Crystal record: WInO4 (P21/c)

The starting structure is a calculated one from the Alexandria database (agm003747796).

Method
r2SCAN: meta-GGA DFT (our DFT code), gave the structure
HSE06: hybrid DFT (our DFT code), at the r2SCAN geometry
PBEsol: plane-wave DFT (our DFT code), relaxed for itself
HSE12s+SOC: hybrid DFT (our DFT code), at the r2SCAN geometry

Computing times, on virtual CPUs of a shared AMD EPYC server
Method | k-points | One run
r2SCAN (our DFT code) | 6×7×6 | 1.7 min on 1 CPU
r2SCAN (VASP) | 6×7×6 | not given
PBEsol (our DFT code) | 6×7×6 | 67 s on 1 CPU
MS1 (VASP) | 6×7×6 | not given
r2SCAN (our DFT code, second run) | 6×7×6 | 81 s on 1 CPU
HSE06 (our DFT code) | 6×7×6 | 3.1 min on 6 CPUs
HSE12s+SOC (our DFT code) | 6×7×6 | 16 min on 16 CPUs
One run is the wall time to compute the 12-atom cell from scratch, at fixed geometry with those k-points, plus any analysis of its bands, orbitals and charges, which differs between methods.

HSE06 tends to make a metal's bands too wide and its moments too large, so a GGA is often nearer to measurement. HSE12s+SOC tends to make a metal's bands too wide and its moments too large, so a GGA is often nearer to measurement. HSE12s is a refit of the screened hybrid HSE06, with more exact exchange of half the range. The density of states is a broadened average over interpolated bands, and can be 20% or more from the value at the Fermi level itself.

Properties
Property | Method and value
Formation energy (eV/atom) | r2SCAN gives −2.007, PBEsol gives −1.867
Volume per atom (Å³) | r2SCAN gives 12.07, PBEsol gives 12.08
Bulk modulus (GPa) | PBEsol gives 182
Density of states within 0.4 eV of E_F (states/eV per atom) | r2SCAN gives 0.40, HSE06 gives 0.32, PBEsol gives 0.40, HSE12s+SOC gives 0.27
Shear modulus (GPa) | PBEsol gives 78
Debye temperature from elasticity (K) | PBEsol gives 444
Highest phonon at Γ (cm⁻¹) | PBEsol gives 763

It has no band gap in r2SCAN, and the states at the Fermi level are mainly W d. It has none in HSE06 or HSE12s+SOC either.

Stability
At 0 K, PBEsol finds no imaginary vibration at the zone centre.

Structure
data_WInO4
_symmetry_space_group_name_H-M 'P21/c'
_symmetry_Int_Tables_number 14
_cell_length_a 5.715
_cell_length_b 4.758
_cell_length_c 5.695
_cell_angle_alpha 90
_cell_angle_beta 110.78
_cell_angle_gamma 90
loop_
_atom_site_label
_atom_site_fract_x
_atom_site_fract_y
_atom_site_fract_z
O1 0.1746 0.1715 0.3726
O2 0.6255 0.2779 0.3165
In1 0 0 0
W1 0.5 0 0.5